Relaxed structures: RuFeTe4

One point defect at a time was put into RuFeTe4: Fe vacancy; Ru vacancy; Te vacancy (4-fold site). The perfect cell has 24 atoms. Its lattice was held, and the atoms relaxed.

RuFeTe4 (P2/m), relaxed in optPBE-vdW (VASP):
{"group": "P2/m", "cell": {"a": 5.364, "b": 3.996, "c": 6.417, "beta": 90.07}, "sites": [["Fe", "1a", 0, 0, 0], ["Ru", "1h", 0.5, 0.5, 0.5], ["Te", "2m", 0.2176, 0, 0.3587], ["Te", "2n", 0.271, 0.5, 0.8683]]}

A neutral Fe vacancy in RuFeTe4 (P2/m), 24-atom cell, relaxed in r2SCAN (our DFT code):
{"group": "C2/m", "cell": {"a": 10.598, "b": 15.842, "c": 8.259, "beta": 129.78}, "sites": [["Fe", "2b", 0, 0.5, 0], ["Fe", "4g", 0, 0.2481, 0], ["Ru", "4h", 0, 0.1237, 0.5], ["Ru", "4h", 0, 0.3721, 0.5], ["Te", "4i", 0.0718, 0, 0.357], ["Te", "4i", 0.074, 0.5, 0.3625], ["Te", "8j", 0.0731, 0.2485, 0.3601], ["Te", "8j", 0.2012, 0.3743, 0.1299], ["Te", "8j", 0.2085, 0.1288, 0.1323]]}

A neutral Fe vacancy in RuFeTe4 (P2/m), 24-atom cell, relaxed in PBEsol (our DFT code):
{"group": "C2/m", "cell": {"a": 10.471, "b": 15.693, "c": 8.169, "beta": 129.83}, "sites": [["Fe", "2b", 0, 0.5, 0], ["Fe", "4g", 0, 0.248, 0], ["Ru", "4h", 0, 0.1236, 0.5], ["Ru", "4h", 0, 0.3726, 0.5], ["Te", "4i", 0.0675, 0, 0.3496], ["Te", "4i", 0.0718, 0.5, 0.3601], ["Te", "8j", 0.0705, 0.2485, 0.3572], ["Te", "8j", 0.1997, 0.3744, 0.1309], ["Te", "8j", 0.206, 0.128, 0.1327]]}

A neutral Fe vacancy in RuFeTe4 (P2/m), 24-atom cell, relaxed in optPBE-vdW (VASP):
{"group": "C2/m", "cell": {"a": 10.728, "b": 15.985, "c": 8.358, "beta": 129.85}, "sites": [["Fe", "2b", 0, 0.5, 0], ["Fe", "4g", 0, 0.2477, 0], ["Ru", "4h", 0, 0.1235, 0.5], ["Ru", "4h", 0, 0.3722, 0.5], ["Te", "4i", 0.0694, 0, 0.3541], ["Te", "4i", 0.0726, 0.5, 0.3611], ["Te", "8j", 0.0716, 0.2484, 0.3586], ["Te", "8j", 0.2008, 0.3744, 0.1308], ["Te", "8j", 0.2075, 0.128, 0.1333]]}

A neutral Fe vacancy in RuFeTe4 (P2/m), 24-atom cell, relaxed in r2SCAN+rVV10 (our DFT code):
{"group": "C2/m", "cell": {"a": 10.551, "b": 15.774, "c": 8.225, "beta": 129.75}, "sites": [["Fe", "2b", 0, 0.5, 0], ["Fe", "4g", 0, 0.248, 0], ["Ru", "4h", 0, 0.1238, 0.5], ["Ru", "4h", 0, 0.3724, 0.5], ["Te", "4i", 0.0712, 0, 0.355], ["Te", "4i", 0.0738, 0.5, 0.362], ["Te", "8j", 0.0729, 0.2486, 0.3595], ["Te", "8j", 0.2012, 0.3743, 0.1302], ["Te", "8j", 0.2079, 0.1283, 0.1321]]}

A neutral Ru vacancy in RuFeTe4 (P2/m), 24-atom cell, spin-polarized, relaxed in r2SCAN (our DFT code):
{"group": "C2/m", "cell": {"a": 10.598, "b": 15.842, "c": 8.259, "beta": 129.78}, "sites": [["Fe", "4g", 0, 0.1266, 0], ["Fe", "4g", 0, 0.3758, 0], ["Ru", "2d", 0, 0.5, 0.5], ["Ru", "4h", 0, 0.2464, 0.5], ["Te", "4i", 0.2017, 0.5, 0.1354], ["Te", "4i", 0.2052, 0, 0.1281], ["Te", "8j", 0.0727, 0.3737, 0.3622], ["Te", "8j", 0.0741, 0.1254, 0.3556], ["Te", "8j", 0.2031, 0.2515, 0.131]]}

A neutral Ru vacancy in RuFeTe4 (P2/m), 24-atom cell, spin-polarized, relaxed in PBEsol (our DFT code) (doubtful):
{"group": "C2/m", "cell": {"a": 10.471, "b": 15.693, "c": 8.169, "beta": 129.83}, "sites": [["Fe", "4g", 0, 0.1269, 0], ["Fe", "4g", 0, 0.3756, 0], ["Ru", "2d", 0, 0.5, 0.5], ["Ru", "4h", 0, 0.2444, 0.5], ["Te", "4i", 0.2017, 0, 0.1278], ["Te", "4i", 0.202, 0.5, 0.1393], ["Te", "8j", 0.0698, 0.3732, 0.3591], ["Te", "8j", 0.0714, 0.1227, 0.3536], ["Te", "8j", 0.2011, 0.2513, 0.1317]]}

A neutral Ru vacancy in RuFeTe4 (P2/m), 24-atom cell, spin-polarized, relaxed in r2SCAN+rVV10 (our DFT code):
{"group": "C2/m", "cell": {"a": 10.551, "b": 15.774, "c": 8.225, "beta": 129.75}, "sites": [["Fe", "4g", 0, 0.1264, 0], ["Fe", "4g", 0, 0.3757, 0], ["Ru", "2d", 0, 0.5, 0.5], ["Ru", "4h", 0, 0.2461, 0.5], ["Te", "4i", 0.2027, 0.5, 0.137], ["Te", "4i", 0.205, 0, 0.1281], ["Te", "8j", 0.0724, 0.3736, 0.3616], ["Te", "8j", 0.0737, 0.1246, 0.3555], ["Te", "8j", 0.2029, 0.2514, 0.1311]]}

A neutral Te vacancy (4-fold site) in RuFeTe4 (P2/m), 24-atom cell, relaxed in r2SCAN (our DFT code):
23
Lattice="-5.2895 0 -6.3427 5.3085 0 -6.3512 5.299 -7.9209 -0.0043" pbc="T T T"
Te 3.855 -5.939 -11.854
Te 1.142 -3.942 -10.405
Ru 2.657 -5.91 -9.512
Ru 2.704 -2.009 -9.476
Te -0.906 0 -8.81
Te 4.144 -3.957 -8.618
Te 1.446 -5.966 -7.176
Te 6.744 -5.937 -7.169
Te 1.445 -1.983 -7.165
Fe 5.289 -3.957 -6.353
Fe 5.226 0 -6.442
Fe -0.01 -3.964 -6.348
Fe 0.026 0 -6.317
Te 3.845 -5.984 -5.502
Te 3.845 -1.982 -5.507
Te -1.454 -1.937 -5.498
Te 1.132 -3.979 -4.058
Te 1.181 0 -4.039
Ru 2.647 -2.011 -3.165
Ru 2.694 -5.911 -3.129
Te 4.135 -3.964 -2.271
Te -1.173 0 -2.301
Te 1.436 -1.955 -0.829

A neutral Te vacancy (4-fold site) in RuFeTe4 (P2/m), 24-atom cell, relaxed in PBEsol (our DFT code):
23
Lattice="-5.2317 0 -6.2737 5.2388 0 -6.2724 5.2353 -7.8466 0.0007" pbc="T T T"
Te 3.826 -5.892 -11.704
Te 1.13 -3.895 -10.307
Ru 2.615 -5.851 -9.396
Ru 2.662 -1.982 -9.369
Te -0.924 0 -8.688
Te 4.083 -3.919 -8.493
Te 1.394 -5.918 -7.098
Te 6.636 -5.881 -7.089
Te 1.401 -1.965 -7.089
Fe 5.159 0 -6.36
Fe -0.016 -3.923 -6.274
Fe 5.219 -3.923 -6.273
Fe 0.015 0 -6.25
Te 3.819 -5.927 -5.428
Te 3.822 -1.954 -5.431
Te -1.416 -1.919 -5.428
Te 1.126 -3.951 -4.034
Te 1.173 0 -4.011
Ru 2.659 -5.864 -3.096
Ru 2.611 -1.995 -3.123
Te -1.172 0 -2.257
Te 4.079 -3.928 -2.22
Te 1.39 -1.929 -0.825

A neutral Te vacancy (4-fold site) in RuFeTe4 (P2/m), 24-atom cell, relaxed in optPBE-vdW (VASP):
23
Lattice="-5.3578 0 -6.4154 5.3699 0 -6.4181 5.3638 -7.9927 -0.0013" pbc="T T T"
Te 3.911 -6 -11.973
Te 1.16 -3.973 -10.533
Ru 2.682 -5.963 -9.612
Ru 2.736 -2.031 -9.579
Te -0.924 0 -8.906
Te 4.186 -3.998 -8.694
Te 1.442 -6.028 -7.263
Te 6.81 -5.99 -7.254
Te 1.447 -2.003 -7.253
Fe 5.281 0 -6.52
Fe -0.014 -4 -6.416
Fe 5.35 -3.993 -6.418
Fe 0.017 0 -6.389
Te 3.905 -1.992 -5.556
Te 3.902 -6.04 -5.55
Te -1.462 -1.953 -5.548
Te 1.154 -4.02 -4.116
Te 1.203 0 -4.094
Ru 2.73 -5.962 -3.163
Ru 2.676 -2.03 -3.196
Te 4.18 -3.994 -2.277
Te -1.204 0 -2.32
Te 1.436 -1.964 -0.846

A neutral Te vacancy (4-fold site) in RuFeTe4 (P2/m), 24-atom cell, relaxed in r2SCAN+rVV10 (our DFT code):
23
Lattice="-5.2653 0 -6.3185 5.2856 0 -6.3281 5.2755 -7.8869 -0.0048" pbc="T T T"
Te 3.842 -5.912 -11.808
Te 1.135 -3.924 -10.37
Ru 2.648 -5.885 -9.478
Ru 2.686 -1.992 -9.443
Te -0.887 0 -8.784
Te 4.126 -3.936 -8.584
Te 1.441 -5.942 -7.149
Te 6.713 -5.913 -7.143
Te 1.437 -1.974 -7.138
Fe 5.209 0 -6.407
Fe -0.01 -3.946 -6.325
Fe 5.265 -3.941 -6.33
Fe 0.027 0 -6.296
Te 3.827 -5.96 -5.483
Te 3.832 -1.974 -5.485
Te -1.449 -1.926 -5.478
Te 1.125 -3.963 -4.046
Te 1.174 0 -4.027
Ru 2.638 -2.002 -3.154
Ru 2.675 -5.895 -3.119
Te 4.116 -3.951 -2.261
Te -1.166 0 -2.286
Te 1.43 -1.945 -0.826
